Trigonal Bi4NI from first principles

The starting structure is that of Bi2Se (P-3m1), with Se replaced by equal parts of N and I in one ordered arrangement.

Method
VASP relaxed the cell in rev-vdW-DF2, with PBE PAW potentials (N, I, Bi_d), a 520 eV cutoff, Gaussian smearing of 0.1 eV.

Computing times, on virtual CPUs of a shared server
Method | k-points | One run
rev-vdW-DF2 (VASP) | 9×9×1 | 4.2 min on 16 CPUs
One run is the wall time to compute the 12-atom cell from scratch, at fixed geometry with those k-points, plus any analysis of its bands, orbitals and charges, which differs between methods.

A machine-learned potential finds that this structure, once disturbed, distorts and gains at least 50 meV per atom. The density of states is a broadened average over interpolated bands, and can be 20% or more from the value at the Fermi level itself.

Properties
Property | rev-vdW-DF2
Volume per atom (Å³) | 28.73
Density of states within 0.4 eV of E_F (states/eV per atom) | 0.36

It has no band gap in rev-vdW-DF2, and the states at the Fermi level are mainly Bi p.

Structure
The crystal is trigonal, P3m1 (No. 156), with a = 3.945 Å, c = 25.583 Å. Its sites are N 1c (2/3, 1/3, 0.2225), 1a (0, 0, 0.6326); I 1b (1/3, 2/3, 0.7667), 1a (0, 0, 0.3558); Bi 1b (1/3, 2/3, 0.5583), 1c (2/3, 1/3, 0.4751), 1b (1/3, 2/3, 0.2628), 1c (2/3, 1/3, 0.6701), 1b (1/3, 2/3, 0.0700), 1c (2/3, 1/3, 0.9557), 1a (0, 0, 0.1539), 1a (0, 0, 0.8766).